Relaxed structures from a DFT study of Mo on Ge's site in GeO2 (P42/mnm)

They can include metastable forms and reference structures, such as a clean host or a free molecule. Learned potentials proposed many of the starting structures, and made any amorphous part.

A periodic cell (Ge31MoO64, charge +2), relaxed in r2SCAN:
96
Lattice="0 8.8233 -5.7402 8.8233 0 -5.7402 -8.8233 0 -5.7402" pbc="T T T"
O 0.868 7.953 -15.784
O -1.334 7.492 -14.369
O 0.857 3.54 -12.913
O -0.854 5.276 -12.92
Ge -2.202 6.623 -12.908
Ge 2.213 6.61 -12.913
O -3.55 7.97 -12.919
O 0.866 7.957 -12.901
O 5.283 7.967 -12.913
O -1.352 3.061 -11.482
Ge 0.002 4.421 -11.482
O -3.064 5.76 -11.482
O 1.354 5.753 -11.482
O -5.765 7.474 -11.482
O -1.343 7.483 -11.482
O 3.071 7.47 -11.482
Ge 4.402 8.821 -11.482
O 0.856 3.539 -10.051
Ge -2.203 6.622 -10.056
Ge 2.213 6.61 -10.05
O 0.866 7.958 -10.061
O 5.283 7.967 -10.051
O -0.871 0.871 -10.044
Ge 2.241 2.243 -10.023
Ge -2.263 2.264 -10.042
O -3.568 3.569 -10.045
O 5.266 3.557 -10.045
O -5.254 5.257 -10.046
O -0.854 5.276 -10.044
O 3.556 5.268 -10.045
Ge -6.56 6.56 -10.041
Ge 6.582 6.584 -10.025
O -3.551 7.97 -10.044
O 1.332 1.333 -8.629
O -3.064 1.351 -8.616
O 5.759 1.351 -8.608
O -5.758 3.067 -8.63
O -1.352 3.065 -8.616
O 3.064 3.067 -8.593
O 7.472 3.065 -8.608
Ge -4.412 4.413 -8.603
Ge -0.001 4.412 -8.611
Ge 4.411 4.413 -8.62
O -7.473 5.76 -8.616
O -3.066 5.758 -8.629
O 1.351 5.759 -8.608
O 5.758 5.759 -8.594
O -5.761 7.474 -8.616
O -1.335 7.491 -8.596
O 3.063 7.474 -8.608
Ge -0.001 0.001 -8.533
O -5.285 0.858 -7.173
O -0.867 0.869 -7.161
O 3.548 0.855 -7.179
Ge -6.582 2.243 -7.2
Ge -2.215 2.215 -7.173
Ge 2.201 2.203 -7.168
Ge 6.561 2.262 -7.182
O 0.852 3.548 -7.179
O -3.558 3.557 -7.178
O 5.255 3.569 -7.178
O -5.268 5.268 -7.178
O -0.856 5.287 -7.173
O 3.569 5.258 -7.178
Ge -2.241 6.583 -7.199
Ge 2.262 6.562 -7.182
O 0.868 7.954 -7.18
Mo -8.821 0.001 -5.739
Ge -4.404 0.004 -5.742
Ge 0 0.001 -5.741
O 1.342 1.343 -5.741
O -7.462 1.362 -5.742
O -3.073 1.355 -5.742
O 5.763 1.352 -5.742
O -5.756 3.069 -5.741
O -1.356 3.074 -5.742
O 3.063 3.065 -5.742
Ge -4.412 4.413 -5.742
Ge -0.004 4.404 -5.742
Ge 4.412 4.412 -5.742
O -3.068 5.756 -5.742
O 1.353 5.763 -5.741
O -1.363 7.463 -5.742
O -5.285 0.858 -4.311
O -0.867 0.868 -4.322
O 3.548 0.855 -4.304
Ge -2.215 2.215 -4.311
Ge 2.201 2.203 -4.315
O 0.853 3.55 -4.304
O -0.857 5.286 -4.311
Ge -4.413 0.001 -2.871
Ge -0.002 0.003 -2.948
Ge 4.411 0.001 -2.872
O 1.333 1.334 -2.855
Ge -0.001 4.412 -2.872
O -0.869 0.87 -1.442

A periodic cell (Ge31MoO64, atomic moments summing to 1.9 μB), relaxed in r2SCAN:
96
Lattice="0 8.8233 -5.7402 8.8233 0 -5.7402 -8.8233 0 -5.7402" pbc="T T T"
O 0.895 7.928 -15.673
O -1.355 7.471 -14.344
O 0.854 3.546 -12.917
O -0.859 5.269 -12.914
Ge -2.206 6.619 -12.912
Ge 2.211 6.612 -12.912
O -3.556 7.965 -12.914
O 0.864 7.959 -12.894
O 5.278 7.97 -12.917
O -1.346 3.055 -11.482
Ge -0.002 4.408 -11.482
O 1.353 5.749 -11.482
O -3.066 5.758 -11.482
O -5.771 7.479 -11.481
O -1.349 7.476 -11.482
O 3.075 7.471 -11.482
Ge -2.206 6.619 -10.052
Ge 2.211 6.613 -10.052
O 0.864 7.96 -10.069
Ge -2.22 2.22 -10.032
Ge 2.228 2.23 -10.031
O 0.854 3.545 -10.046
O -3.557 3.557 -10.049
O 5.266 3.557 -10.047
O -5.268 5.269 -10.05
O -0.859 5.269 -10.049
O 3.556 5.268 -10.047
Ge -6.605 6.605 -10.031
Ge 6.594 6.595 -10.031
O -3.556 7.965 -10.049
O 5.278 7.969 -10.046
O -0.895 0.896 -9.935
Ge 0 0.001 -8.565
O -3.09 1.365 -8.598
O 1.354 1.355 -8.604
O 5.733 1.366 -8.626
O -5.752 3.073 -8.624
O -1.365 3.091 -8.598
O 3.071 3.073 -8.6
O 7.458 3.091 -8.626
Ge -4.413 4.413 -8.611
Ge 0 4.413 -8.611
Ge 4.411 4.413 -8.612
O -7.459 5.734 -8.597
O 1.364 5.735 -8.626
O -3.072 5.753 -8.623
O 5.751 5.752 -8.6
O -5.734 7.46 -8.597
O -1.355 7.471 -8.62
O 3.089 7.46 -8.626
O 0.894 7.929 -7.289
O -5.279 0.856 -7.177
O -0.865 0.866 -7.154
O 3.555 0.86 -7.174
Ge -6.595 2.23 -7.193
Ge -2.213 2.213 -7.172
Ge 2.205 2.206 -7.172
Ge 6.603 2.22 -7.192
O -3.557 3.557 -7.176
O 0.858 3.556 -7.174
O 5.266 3.557 -7.174
O -5.267 5.268 -7.176
O -0.855 5.28 -7.177
O 3.556 5.268 -7.174
Ge -2.229 6.596 -7.193
Ge 2.219 6.605 -7.191
Ge -4.417 -0.001 -5.742
Ge -0.001 0.001 -5.742
Ge 4.415 0.003 -5.742
O 1.348 1.349 -5.741
O 5.769 1.346 -5.742
O -7.431 1.394 -5.742
O -3.076 1.354 -5.742
O -5.747 3.078 -5.742
O -1.354 3.077 -5.742
O 3.065 3.067 -5.742
Ge -4.412 4.413 -5.742
Ge 0.001 4.417 -5.742
Ge 4.411 4.412 -5.741
O -3.078 5.747 -5.742
O 1.345 5.77 -5.741
O -1.393 7.431 -5.742
O -5.279 0.856 -4.306
O -0.865 0.866 -4.33
O 3.555 0.86 -4.309
Ge -2.212 2.213 -4.312
Ge 2.205 2.207 -4.311
O 0.858 3.556 -4.309
O -0.855 5.279 -4.306
Ge -4.412 0.001 -2.871
Ge -0.001 0.002 -2.918
Ge 4.411 0.001 -2.871
O 1.353 1.355 -2.88
Ge -0.001 4.413 -2.871
O -0.896 0.897 -1.55
Mo 0 0.001 -0.002

A periodic cell (Ge31MoO64, charge -1, atomic moments summing to 2.8 μB), relaxed in r2SCAN:
96
Lattice="0 8.8233 -5.7402 8.8233 0 -5.7402 -8.8233 0 -5.7402" pbc="T T T"
O 0.901 7.923 -15.641
O -1.362 7.463 -14.344
O 0.854 3.553 -12.922
O -0.862 5.269 -12.912
Ge -2.206 6.619 -12.914
Ge 2.21 6.613 -12.914
O -3.557 7.963 -12.911
O 0.862 7.962 -12.892
O 5.271 7.97 -12.922
O -1.344 3.052 -11.482
Ge -0.002 4.402 -11.482
O 1.352 5.75 -11.482
O -3.067 5.758 -11.482
O -5.773 7.481 -11.482
O -1.351 7.474 -11.482
O 3.074 7.472 -11.482
O -3.553 3.553 -10.051
O -5.271 5.272 -10.051
O -0.862 5.268 -10.052
Ge 2.21 6.614 -10.051
O -3.557 7.963 -10.052
O 0.862 7.961 -10.072
Ge -2.203 2.204 -10.027
Ge 2.228 2.229 -10.047
O 0.854 3.553 -10.042
O 5.268 3.556 -10.043
O 3.554 5.27 -10.043
Ge -6.621 6.622 -10.027
Ge -2.206 6.619 -10.049
Ge 6.594 6.596 -10.047
O 5.27 7.97 -10.042
O -0.902 0.903 -9.901
Ge -0.001 0.001 -8.579
O -3.102 1.371 -8.592
O 1.361 1.362 -8.604
O 5.721 1.371 -8.632
O -5.752 3.073 -8.619
O -1.371 3.103 -8.592
O 3.072 3.074 -8.604
O 7.452 3.103 -8.631
Ge -4.412 4.413 -8.612
Ge 0 4.413 -8.612
Ge 4.411 4.413 -8.611
O -7.454 5.723 -8.592
O 1.37 5.723 -8.632
O -3.073 5.752 -8.619
O 5.75 5.752 -8.604
O -5.722 7.454 -8.592
O -1.362 7.463 -8.62
O 3.101 7.454 -8.632
O 0.9 7.923 -7.323
O -5.272 0.856 -7.181
O -0.863 0.864 -7.152
O 3.556 0.862 -7.172
Ge -6.595 2.229 -7.176
Ge -2.212 2.212 -7.173
Ge 2.205 2.207 -7.174
Ge 6.62 2.204 -7.196
O -3.555 3.555 -7.18
O 0.861 3.557 -7.171
O 5.27 3.553 -7.173
O -5.27 5.27 -7.18
O -0.855 5.272 -7.182
O 3.552 5.272 -7.173
Ge -2.229 6.596 -7.176
Ge 2.202 6.622 -7.196
Ge -4.423 0 -5.741
Ge -0.001 0.001 -5.741
Ge 4.422 0.002 -5.742
O 5.772 1.345 -5.742
O -7.396 1.429 -5.742
O -3.075 1.354 -5.742
O 1.35 1.351 -5.742
O -5.725 3.1 -5.741
O -1.353 3.076 -5.742
O 3.066 3.068 -5.742
Ge -4.412 4.413 -5.742
Ge 0.001 4.424 -5.741
Ge 4.411 4.413 -5.742
O -3.099 5.726 -5.742
O 1.343 5.773 -5.742
O -1.428 7.396 -5.742
O -5.272 0.856 -4.302
O -0.864 0.864 -4.332
O 3.555 0.862 -4.312
Ge -2.212 2.212 -4.31
Ge 2.205 2.206 -4.309
O 0.861 3.557 -4.312
O -0.855 5.272 -4.302
Ge -4.412 0.001 -2.872
Ge -0.001 0.001 -2.906
Ge 4.411 0.001 -2.872
O 1.361 1.362 -2.879
Ge -0.001 4.412 -2.872
O -0.902 0.902 -1.582
Mo -0.001 0.001 -0.001

A periodic cell (Ge31MoO64, charge +1, atomic moments summing to 0.9 μB), relaxed in r2SCAN:
96
Lattice="0 8.8233 -5.7402 8.8233 0 -5.7402 -8.8233 0 -5.7402" pbc="T T T"
O 0.875 7.948 -15.713
O -1.349 7.475 -14.348
O 0.858 3.538 -12.914
O -0.856 5.267 -12.915
Ge -2.205 6.618 -12.907
Ge 2.214 6.61 -12.911
O -3.557 7.966 -12.914
O 0.866 7.957 -12.894
O 5.285 7.966 -12.914
O -1.34 3.048 -11.481
Ge 0.001 4.412 -11.481
O 1.355 5.749 -11.48
O -3.065 5.758 -11.481
O -5.776 7.485 -11.48
O -1.346 7.477 -11.48
O 3.075 7.47 -11.48
Ge -2.205 6.618 -10.054
O 0.866 7.958 -10.069
O -0.873 0.875 -9.973
Ge -2.233 2.234 -10.035
Ge 2.236 2.236 -10.021
O 0.857 3.538 -10.047
O -3.559 3.559 -10.048
O 5.267 3.557 -10.045
O -5.263 5.266 -10.048
O -0.856 5.267 -10.046
O 3.558 5.268 -10.046
Ge -6.589 6.59 -10.035
Ge 2.214 6.611 -10.05
Ge 6.588 6.588 -10.023
O -3.556 7.966 -10.046
O 5.284 7.966 -10.047
O 1.35 1.349 -8.608
O -3.074 1.355 -8.604
O 5.75 1.355 -8.617
O -5.752 3.072 -8.627
O -1.355 3.075 -8.604
O 3.072 3.073 -8.594
O 7.469 3.075 -8.617
Ge -4.411 4.412 -8.609
Ge 0 4.412 -8.61
Ge 4.412 4.412 -8.612
O -7.468 5.748 -8.604
O 1.356 5.748 -8.616
O -3.07 5.752 -8.626
O 5.753 5.753 -8.595
O -5.748 7.469 -8.604
O -1.349 7.475 -8.613
O 3.075 7.469 -8.616
Ge 0 0 -8.544
O -5.284 0.858 -7.173
O -0.865 0.867 -7.154
O 3.557 0.858 -7.174
Ge -6.586 2.237 -7.199
Ge -2.213 2.214 -7.17
Ge 2.206 2.205 -7.168
Ge 6.59 2.234 -7.186
O -3.557 3.557 -7.176
O 0.857 3.556 -7.174
O 5.264 3.559 -7.172
O -5.265 5.267 -7.175
O -0.856 5.286 -7.174
O 3.56 5.266 -7.173
Ge -2.235 6.588 -7.199
Ge 2.233 6.59 -7.184
O 0.874 7.949 -7.248
Ge -4.411 0.002 -5.74
Ge 0 0.001 -5.741
Ge 4.412 -0.001 -5.741
O 1.348 1.347 -5.74
O 5.777 1.34 -5.74
O -7.457 1.366 -5.74
O -3.074 1.354 -5.741
O -5.755 3.069 -5.74
O -1.354 3.076 -5.74
O 3.065 3.066 -5.741
Ge -4.411 4.412 -5.74
Ge -0.001 4.412 -5.74
Ge 4.412 4.412 -5.74
O -3.068 5.755 -5.74
O 1.34 5.776 -5.739
O -1.365 7.459 -5.741
O -5.284 0.858 -4.307
O -0.865 0.866 -4.328
O 3.558 0.858 -4.307
Ge -2.213 2.214 -4.311
Ge 2.206 2.206 -4.313
O 0.857 3.556 -4.306
O -0.856 5.285 -4.307
Ge -4.411 0.001 -2.87
Ge 0 0 -2.938
Ge 4.412 0 -2.87
O 1.35 1.349 -2.873
Ge 0 4.412 -2.87
O -0.873 0.875 -1.509
Mo 0.001 0.001 0

A periodic cell (Ge31MoO64, charge +2), relaxed in r2SCAN:
96
Lattice="0 8.8233 -5.7402 8.8233 0 -5.7402 -8.8233 0 -5.7402" pbc="T T T"
O 0.864 7.954 -15.809
O -1.327 7.473 -14.358
Ge -0.001 4.416 -14.344
O 1.34 5.767 -14.345
O 3.052 7.48 -14.345
Ge 0.036 8.784 -14.268
Ge 4.404 8.82 -14.345
O 0.856 3.537 -12.911
O -0.865 5.261 -12.905
Ge -2.206 6.619 -12.901
Ge 2.22 6.599 -12.904
O 0.875 7.944 -12.88
O -3.548 7.972 -12.917
O 5.28 7.961 -12.911
Mo -0.093 0.087 -11.475
O 1.328 1.387 -11.475
O -1.333 3.024 -11.474
O 3.067 3.062 -11.476
Ge -4.446 4.441 -11.474
Ge 0.009 4.415 -11.474
O 1.359 5.74 -11.475
O -3.077 5.766 -11.476
O 5.756 5.751 -11.475
O -5.753 7.467 -11.475
O -1.345 7.477 -11.476
O 3.077 7.46 -11.473
O 7.433 7.491 -11.476
Ge -4.404 8.819 -11.473
Ge 4.403 8.809 -11.474
Ge -2.206 6.618 -10.05
O 0.873 7.944 -10.07
O -0.859 0.854 -9.976
Ge 2.24 2.237 -10.016
Ge -2.293 2.29 -10.029
O 0.858 3.539 -10.038
O 5.268 3.55 -10.035
O -3.585 3.58 -10.05
O -5.275 5.269 -10.029
O -0.865 5.261 -10.044
O 3.557 5.261 -10.041
Ge -6.592 6.587 -10.04
Ge 2.218 6.598 -10.043
Ge 6.581 6.577 -10.016
O -3.547 7.972 -10.032
O 5.282 7.961 -10.038
Ge 0.033 8.785 -8.681
O 1.346 1.323 -8.617
O -3.069 1.353 -8.613
O 5.755 1.352 -8.596
O -5.758 3.064 -8.622
O -1.356 3.064 -8.613
O 3.066 3.064 -8.586
O 7.466 3.066 -8.597
Ge -4.422 4.416 -8.596
Ge 0 4.417 -8.605
Ge 4.403 4.415 -8.613
O -3.07 5.753 -8.624
O 1.339 5.768 -8.602
O 5.754 5.753 -8.587
O -1.327 7.472 -8.593
O 3.052 7.479 -8.603
Ge 4.404 8.819 -8.605
O -5.285 0.855 -7.162
O -0.858 0.853 -7.166
O 3.558 0.859 -7.165
Ge -6.583 2.236 -7.194
Ge -2.206 2.203 -7.166
Ge 2.2 2.202 -7.16
Ge 6.534 2.286 -7.181
O -3.554 3.55 -7.175
O 0.847 3.544 -7.176
O 5.239 3.579 -7.158
O -5.266 5.263 -7.168
O -0.862 5.28 -7.163
O 3.549 5.268 -7.18
Ge -2.243 6.577 -7.195
Ge 2.232 6.588 -7.167
O 0.866 7.955 -7.141
Ge -0.008 0.004 -5.735
O -3.066 1.345 -5.735
O 1.342 1.341 -5.735
O 5.796 1.328 -5.734
O -1.349 3.061 -5.734
O 3.053 3.071 -5.734
Ge -4.405 4.4 -5.735
Ge -0.001 4.4 -5.734
O 1.351 5.75 -5.734
O -5.285 0.857 -4.306
O -0.859 0.854 -4.304
O 3.559 0.86 -4.304
Ge -2.208 2.203 -4.302
Ge 2.199 2.2 -4.307
O 0.847 3.544 -4.292
O -0.86 5.282 -4.307
O 1.347 1.322 -2.853
O -0.859 0.857 -1.494

A periodic cell (Ge77MoO156, charge +2), relaxed in r2SCAN:
234
Lattice="0 13.235 2.8701 -13.235 0 2.8701 8.8233 4.4117 11.4803" pbc="T T T"
O -5.264 0.861 1.435
O -0.869 0.869 1.434
Ge -2.275 2.274 1.44
O -0.861 5.264 1.435
O -7.476 1.349 2.868
O 1.334 1.335 2.852
O -11.876 1.358 2.87
O -3.06 1.35 2.864
O -10.164 3.071 2.87
O -5.762 3.069 2.868
O -1.351 3.06 2.863
Ge -8.811 4.424 2.87
Ge -4.428 4.428 2.876
Ge 0.001 4.414 2.872
O -7.474 5.761 2.87
O -3.068 5.762 2.868
O 1.348 5.758 2.869
O -5.761 7.474 2.87
O -1.349 7.477 2.868
Ge -4.424 8.811 2.87
Ge -0.002 8.813 2.87
O -3.071 10.164 2.87
O -1.359 11.876 2.87
Mo 0.001 13.234 2.871
O -9.699 0.855 4.299
Ge -10.99 2.245 4.324
Ge -6.615 2.207 4.304
Ge -2.217 2.216 4.312
Ge 2.202 2.202 4.321
O -12.381 3.536 4.301
O 0.854 3.543 4.301
O -7.969 3.55 4.307
O -3.556 3.557 4.296
O -9.682 5.263 4.309
O -5.272 5.272 4.31
O -0.859 5.267 4.304
Ge -11.024 6.615 4.307
Ge -6.611 6.611 4.308
Ge -2.207 6.616 4.304
Ge 2.21 6.613 4.308
O -7.952 7.951 4.3
O -3.55 7.969 4.306
O 0.861 7.972 4.304
O -9.652 9.652 4.311
O -5.263 9.683 4.309
O -0.854 9.7 4.299
Ge -6.616 11.024 4.307
Ge -2.245 10.991 4.325
O -3.537 12.381 4.301
O 0.867 12.367 4.305
O -5.758 3.064 5.738
O -1.348 3.066 5.74
O 3.066 3.063 5.745
Ge -8.811 4.419 5.746
Ge -4.407 4.409 5.736
Ge 0.001 4.411 5.741
O -7.471 5.758 5.742
O -3.063 5.759 5.738
O 1.348 5.758 5.739
O -10.165 7.472 5.742
O -5.758 7.472 5.742
O -1.348 7.481 5.735
O 3.068 7.475 5.742
Ge -8.788 8.788 5.742
Ge -4.419 8.811 5.746
Ge -0.001 8.82 5.74
O -11.881 10.175 5.74
O -7.472 10.164 5.743
O 1.349 10.177 5.731
O -10.176 11.882 5.739
O -5.758 11.887 5.739
O -1.335 11.902 5.722
Ge -8.812 13.238 5.74
Ge -4.415 13.234 5.743
O -10.171 3.064 5.76
O -3.063 10.171 5.76
Ge -0.002 13.238 5.818
Ge -6.617 2.204 7.171
Ge -2.206 2.206 7.175
O -3.549 3.549 7.165
O -7.962 3.552 7.177
O 0.859 3.553 7.176
O 5.281 3.557 7.181
O -9.679 5.269 7.177
O -5.268 5.268 7.166
O -0.859 5.271 7.174
O 3.558 5.271 7.176
Ge -6.608 6.608 7.18
Ge -2.203 6.618 7.171
Ge 2.204 6.616 7.175
O -7.95 7.95 7.183
O -3.552 7.962 7.177
O 0.859 7.969 7.174
O -9.652 9.652 7.172
O -5.268 9.68 7.177
O -0.854 9.693 7.169
O 3.552 9.683 7.162
Ge -10.96 10.96 7.178
Ge -6.613 11.025 7.178
Ge -2.202 11.033 7.191
Ge 2.21 11.024 7.177
O -7.972 12.374 7.174
O -3.543 12.381 7.172
O 0.86 12.374 7.197
O -5.267 14.094 7.175
O -0.866 14.101 7.197
O -5.754 3.067 8.605
O -1.346 3.064 8.611
O 3.068 3.064 8.615
Ge -8.821 4.41 8.612
Ge -4.408 4.408 8.582
Ge -0.001 4.413 8.608
Ge 4.408 4.411 8.61
O -7.473 5.756 8.614
O -3.067 5.754 8.605
O 1.347 5.76 8.612
O 5.765 5.76 8.619
O -5.756 7.473 8.614
O -1.349 7.478 8.606
O 3.063 7.48 8.609
Ge -8.804 8.804 8.618
Ge -4.41 8.822 8.612
Ge -0.002 8.825 8.609
Ge 4.393 8.842 8.603
O -7.475 10.167 8.612
O -3.063 10.169 8.615
O 1.344 10.174 8.606
O -10.177 11.887 8.601
O -5.758 11.887 8.609
O -1.345 11.893 8.616
O 3.061 11.891 8.607
Ge -8.819 13.236 8.611
Ge -4.411 13.234 8.612
Ge -0.004 13.238 8.639
Ge 4.409 13.237 8.609
O -7.48 14.583 8.606
O -3.066 14.583 8.61
O 1.342 14.579 8.615
O -3.547 3.547 10.025
O 0.855 3.552 10.046
O -5.273 5.273 10.023
O -0.868 5.266 10.049
O 3.56 5.273 10.046
Ge -6.622 6.623 10.043
Ge -2.21 6.613 10.03
Ge 2.201 6.621 10.042
Ge 6.549 6.685 10.042
O 0.857 7.967 10.043
O 5.241 7.994 10.048
O -5.27 9.678 10.047
O -0.86 9.685 10.044
O 3.538 9.697 10.038
Ge -6.616 11.031 10.045
Ge -2.209 11.029 10.05
Ge 2.196 11.039 10.041
O -7.969 12.376 10.044
O -3.553 12.376 10.047
O 5.267 12.378 10.043
O -9.693 14.089 10.039
O -5.271 14.094 10.044
O 3.55 14.094 10.044
Ge 2.206 15.443 10.049
O -7.964 7.964 10.059
O -3.558 7.954 10.051
O 0.856 12.379 10.055
O -0.863 14.098 10.056
Ge -4.411 4.411 11.404
Ge 0.004 4.413 11.478
Ge 4.4 4.409 11.481
O -3.076 5.745 11.498
O 1.347 5.76 11.482
O 5.764 5.765 11.481
O -5.76 7.47 11.489
O -1.348 7.476 11.461
O 3.06 7.482 11.478
O 7.469 7.471 11.481
Ge -4.411 8.827 11.48
Ge 0.007 8.836 11.475
Ge 4.377 8.858 11.478
O -7.48 10.172 11.479
O -3.064 10.166 11.485
O 1.346 10.175 11.478
O 5.753 10.175 11.478
O -5.76 11.888 11.482
O -1.349 11.888 11.483
O 3.06 11.889 11.478
Ge -4.413 13.236 11.479
Ge -0.004 13.238 11.485
Ge 4.399 13.228 11.475
O -7.478 14.584 11.476
O -3.064 14.581 11.481
O 1.346 14.583 11.482
O 5.759 14.583 11.461
O -5.279 5.279 12.915
O -0.875 5.266 12.92
Ge 2.204 6.623 12.914
Ge -2.167 6.656 12.895
O -3.558 7.947 12.921
O 0.852 7.964 12.912
O 5.241 7.994 12.91
O -5.273 9.675 12.917
O -0.861 9.678 12.914
O 3.54 9.695 12.92
Ge -6.621 11.034 12.913
Ge -2.205 11.031 12.917
Ge 2.2 11.036 12.913
Ge 6.612 11.031 12.913
O -3.552 12.38 12.917
O 0.86 12.374 12.911
O 5.271 12.383 12.911
O -5.266 14.104 12.919
O -0.856 14.09 12.924
O 3.557 14.096 12.914
O 7.969 14.111 12.92
Ge -6.614 15.445 12.9
Ge -2.196 15.431 12.909
Ge 2.203 15.439 12.916
Ge 6.579 15.403 12.896
O 5.287 16.792 12.921
Ge -4.413 13.232 14.348
Ge 0.016 13.218 14.344
Ge -4.409 8.834 14.351
O -3.063 10.17 14.352
O -5.76 11.889 14.352
O -1.343 11.884 14.353
O -3.061 14.587 14.357
O 1.35 14.577 14.352
O -5.746 16.312 14.368
O -1.351 16.296 14.357
O 3.064 16.297 14.352
O -3.551 12.383 15.786
Ge -2.137 15.372 15.781
O -3.544 16.778 15.785
O 0.852 16.786 15.786
